Relaxed structures: MgSn4Se5

In MgSn4Se5, one Se atom in 15 (site 2 of 3) was replaced by As or I. All runs used one cell of 30 atoms, in which the atoms and the lattice relaxed.

MgSn4Se5 (C2/m), relaxed in r2SCAN:
{"group": "C2/m", "cell": {"a": 7.245, "b": 4.185, "c": 17.372, "beta": 98.01}, "sites": [["Mg", "2a", 0, 0, 0], ["Se", "2d", 0, 0.5, 0.5], ["Se", "4i", 0.0981, 0, 0.294], ["Se", "4i", 0.195, 0.5, 0.0849], ["Sn", "4i", 0.1027, 0.5, 0.8083], ["Sn", "4i", 0.2009, 0, 0.6028]]}

MgSn4Se5 (C2/m), relaxed in HSE06:
{"group": "C2/m", "cell": {"a": 7.246, "b": 4.185, "c": 17.331, "beta": 98.02}, "sites": [["Mg", "2a", 0, 0, 0], ["Se", "2d", 0, 0.5, 0.5], ["Se", "4i", 0.098, 0, 0.2939], ["Se", "4i", 0.195, 0.5, 0.0849], ["Sn", "4i", 0.1029, 0.5, 0.8087], ["Sn", "4i", 0.201, 0, 0.6029]]}

MgSn4Se5 (C2/m), relaxed in HISS:
{"group": "C2/m", "cell": {"a": 7.235, "b": 4.178, "c": 17.308, "beta": 98.02}, "sites": [["Mg", "2a", 0, 0, 0], ["Se", "2d", 0, 0.5, 0.5], ["Se", "4i", 0.098, 0, 0.2941], ["Se", "4i", 0.1951, 0.5, 0.0854], ["Sn", "4i", 0.1028, 0.5, 0.8084], ["Sn", "4i", 0.2009, 0, 0.6028]]}

As substituting for Se (site 2 of 3) in MgSn4Se5 (C2/m), 1 in 15, relaxed in r2SCAN (doubtful: the cells may differ in a second way, such as a distortion that only some of them made, so their differences needn't come from the stated change):
30
Lattice="6.2351 3.5998 -0.0015 6.2356 -3.6007 -0.0007 -2.0753 -1.1982 -17.2746" pbc="T T T"
Se 6.239 -3.571 -15.764
Se 4.185 -0.013 -15.764
Se 8.283 -0.019 -15.77
Sn 4.243 -2.351 -13.951
Sn 8.24 -2.351 -13.955
Sn 6.241 1.111 -13.955
Se 2.08 -1.197 -12.167
As 6.237 -1.2 -12.174
Se 4.16 2.4 -12.168
Sn 6.239 -3.528 -10.52
Sn 4.221 -0.033 -10.52
Sn 8.255 -0.034 -10.511
Se 4.172 -2.392 -8.598
Se 8.298 -2.386 -8.599
Se 6.24 1.178 -8.599
Sn 2.079 -1.21 -6.915
Sn 6.243 -1.196 -6.941
Sn 10.384 -1.195 -6.917
Se 8.327 0.007 -5.058
Se 0 -0.012 -5.03
Se 4.146 0.006 -5.031
Sn 4.162 -2.398 -3.339
Sn 2.078 1.187 -3.336
Sn 6.224 1.206 -3.336
Se 2.08 -1.181 -1.42
Se 6.225 -1.207 -1.408
Se 4.174 2.392 -1.421
Mg 6.236 -3.598 -0.024
Mg 4.16 -0.001 -0.024
Mg 8.312 -0.002 -0.024

As substituting for Se (site 2 of 3) in MgSn4Se5 (C2/m), 1 in 15, relaxed in PBEsol:
30
Lattice="6.1844 3.5706 -0.0011 6.1841 -3.5701 -0.0005 -2.0592 -1.1889 -17.0156" pbc="T T T"
Mg 2.064 -1.189 -17.001
Mg 6.186 -1.189 -17.008
Mg 4.125 2.382 -17.001
Se 6.186 -3.555 -15.553
Se 4.137 -0.006 -15.553
Se 8.234 -0.007 -15.555
Sn 4.19 -2.341 -13.717
Sn 8.182 -2.341 -13.717
Sn 6.186 1.115 -13.717
Se 2.063 -1.188 -12.011
As 6.185 -1.189 -11.993
Se 4.125 2.381 -12.012
Sn 6.185 -3.503 -10.321
Sn 4.181 -0.033 -10.321
Sn 8.189 -0.032 -10.322
Se 4.131 -2.376 -8.498
Se 8.241 -2.375 -8.498
Se 6.186 1.184 -8.498
Sn 2.061 -1.192 -6.79
Sn 6.187 -1.188 -6.807
Sn 10.305 -1.189 -6.791
Se 0.002 -0.005 -4.99
Se 4.119 0.004 -4.991
Se 8.252 0.004 -4.997
Sn 4.125 -2.379 -3.271
Sn 2.06 1.186 -3.271
Sn 6.18 1.191 -3.272
Se 2.064 -1.18 -1.436
Se 6.18 -1.192 -1.432
Se 4.133 2.378 -1.437

As substituting for Se (site 2 of 3) in MgSn4Se5 (C2/m), 1 in 15, relaxed in HSE06 (doubtful: the cells may differ in a second way, such as a distortion that only some of them made, so their differences needn't come from the stated change):
30
Lattice="6.2234 3.5931 -0.0015 6.2232 -3.5927 -0.0008 -2.0714 -1.1959 -17.2851" pbc="T T T"
Se 6.226 -3.564 -15.764
Se 4.175 -0.012 -15.764
Se 8.271 -0.015 -15.769
Sn 4.234 -2.346 -13.978
Sn 8.224 -2.347 -13.981
Sn 6.228 1.11 -13.981
Se 2.076 -1.195 -12.172
As 6.225 -1.196 -12.18
Se 4.152 2.395 -12.172
Sn 6.226 -3.524 -10.538
Sn 4.21 -0.032 -10.538
Sn 8.241 -0.033 -10.526
Se 4.162 -2.388 -8.595
Se 8.283 -2.38 -8.598
Se 6.229 1.178 -8.598
Sn 2.075 -1.208 -6.922
Sn 6.23 -1.193 -6.95
Sn 10.364 -1.191 -6.924
Se 0 -0.01 -5.021
Se 4.14 0.005 -5.022
Se 8.31 0.007 -5.048
Sn 4.154 -2.392 -3.34
Sn 2.074 1.185 -3.336
Sn 6.213 1.204 -3.337
Se 2.075 -1.18 -1.407
Se 6.214 -1.203 -1.398
Se 4.165 2.388 -1.408
Mg 6.224 -3.59 -0.041
Mg 4.152 -0.001 -0.041
Mg 8.297 0 -0.034

I substituting for Se (site 2 of 3) in MgSn4Se5 (C2/m), 1 in 15, relaxed in r2SCAN (doubtful: the cells may differ in a second way, such as a distortion that only some of them made, so their differences needn't come from the stated change):
30
Lattice="6.2758 3.6233 -0.0081 6.2657 -3.6059 -0.0041 -2.075 -1.198 -17.9308" pbc="T T T"
Mg 4.195 -4.792 -17.914
Mg 2.118 -1.194 -17.914
Mg 6.285 -1.187 -17.859
Se 0.028 -0.038 -16.637
Se 4.161 0.049 -16.641
Se 8.418 0.044 -16.639
Sn 3.965 -2.526 -14.596
Sn 2.342 1.087 -14.602
Sn 6.293 1.491 -14.606
Se 2.109 -1.194 -12.908
Se 10.467 -1.177 -12.916
I 6.288 -1.185 -12.703
Sn 0.009 -0.121 -10.541
Sn 4.08 0.074 -10.545
Sn 8.477 0.079 -10.538
Se 4.256 -2.359 -8.962
Se 8.301 -2.368 -8.954
Se 6.27 1.15 -8.954
Sn 2.089 -1.188 -6.915
Sn 6.259 -1.202 -6.924
Sn 4.196 2.408 -6.919
Se 0.001 -0.02 -5.301
Se 4.164 0.017 -5.305
Se 8.373 0.018 -5.25
Sn 4.153 -2.418 -3.342
Sn 8.359 -2.372 -3.349
Sn 6.296 1.202 -3.349
Se 2.086 -1.248 -1.653
Se 10.408 -1.169 -1.661
Se 6.301 -1.178 -1.638

I substituting for Se (site 2 of 3) in MgSn4Se5 (C2/m), 1 in 15, relaxed in PBEsol:
30
Lattice="6.2292 3.5964 -0.0107 6.2162 -3.574 -0.0053 -2.0537 -1.1857 -17.3874" pbc="T T T"
Se 6.243 -3.551 -16.015
Se 4.182 0.019 -16.015
Se 8.31 0.022 -16.018
Sn 3.974 -2.481 -14.17
Sn 2.288 1.102 -14.174
Sn 6.246 1.438 -14.18
Se 2.092 -1.181 -12.338
I 6.239 -1.173 -12.309
Se 10.388 -1.164 -12.349
Sn 0.015 -0.166 -10.321
Sn 4.012 0.104 -10.326
Sn 8.464 0.111 -10.335
Se 4.21 -2.345 -8.646
Se 8.251 -2.34 -8.648
Se 6.235 1.153 -8.648
Sn 2.079 -1.182 -6.831
Sn 6.223 -1.182 -6.784
Sn 4.165 2.399 -6.837
Se 0.005 -0.01 -5.095
Se 4.142 0.017 -5.1
Se 8.309 0.022 -5.09
Sn 4.142 -2.384 -3.322
Sn 8.293 -2.367 -3.328
Sn 6.232 1.202 -3.328
Se 2.072 -1.206 -1.525
Se 6.23 -1.179 -1.521
Se 10.356 -1.169 -1.536
Mg 0 0 -0.052
Mg 4.149 0.008 -0.057
Mg 8.297 0.015 -0.069

I substituting for Se (site 2 of 3) in MgSn4Se5 (C2/m), 1 in 15, relaxed in HSE06 (doubtful: the cells may differ in a second way, such as a distortion that only some of them made, so their differences needn't come from the stated change):
30
Lattice="6.2783 3.6248 -0.0087 6.2682 -3.6073 -0.0043 -2.0746 -1.1978 -17.7917" pbc="T T T"
Mg 4.195 -4.795 -17.782
Mg 2.117 -1.195 -17.782
Mg 6.287 -1.188 -17.751
Se 0.027 -0.031 -16.482
Se 4.169 0.045 -16.486
Se 8.414 0.04 -16.482
Sn 3.969 -2.526 -14.486
Sn 2.341 1.089 -14.492
Sn 6.295 1.488 -14.497
Se 2.11 -1.195 -12.772
Se 10.47 -1.177 -12.781
I 6.291 -1.186 -12.606
Sn 0.011 -0.13 -10.483
Sn 4.075 0.08 -10.488
Sn 8.493 0.086 -10.484
Se 4.255 -2.361 -8.893
Se 8.311 -2.37 -8.885
Se 6.275 1.157 -8.885
Sn 2.091 -1.183 -6.889
Sn 6.262 -1.202 -6.881
Sn 4.203 2.408 -6.894
Se 0.005 -0.018 -5.256
Se 4.169 0.019 -5.26
Se 8.375 0.018 -5.206
Sn 4.152 -2.421 -3.323
Sn 8.362 -2.371 -3.333
Sn 6.3 1.201 -3.333
Se 2.09 -1.249 -1.623
Se 6.304 -1.178 -1.61
Se 10.413 -1.167 -1.632

I substituting for Se (site 2 of 3) in MgSn4Se5 (C2/m), 1 in 15, relaxed in HISS (doubtful: the cells may differ in a second way, such as a distortion that only some of them made, so their differences needn't come from the stated change):
30
Lattice="6.2519 3.6095 -0.003 6.2438 -3.5955 -0.0015 -2.0784 -1.2 -18.136" pbc="T T T"
Mg 4.179 -4.778 -18.075
Mg 2.109 -1.192 -18.075
Mg 6.254 -1.19 -17.985
Se 0.024 -0.064 -16.865
Se 8.4 0.049 -16.869
Se 4.121 0.057 -16.866
Sn 3.955 -2.517 -14.767
Sn 2.316 1.085 -14.773
Sn 6.263 1.468 -14.774
Se 2.095 -1.193 -13.166
Se 10.423 -1.18 -13.169
I 6.26 -1.186 -12.833
Sn -0.001 -0.1 -10.611
Sn 4.078 0.054 -10.613
Sn 8.41 0.055 -10.587
Se 8.255 -2.367 -9.076
Se 4.246 -2.349 -9.078
Se 6.234 1.132 -9.076
Sn 6.224 -1.207 -6.963
Sn 2.074 -1.189 -6.927
Sn 4.172 2.396 -6.929
Se -0.009 -0.025 -5.391
Se 4.139 0.009 -5.393
Se 8.344 0.017 -5.302
Sn 4.122 -2.42 -3.342
Sn 8.326 -2.354 -3.336
Sn 6.281 1.187 -3.336
Se 2.071 -1.259 -1.717
Se 6.295 -1.166 -1.693
Se 10.354 -1.168 -1.72
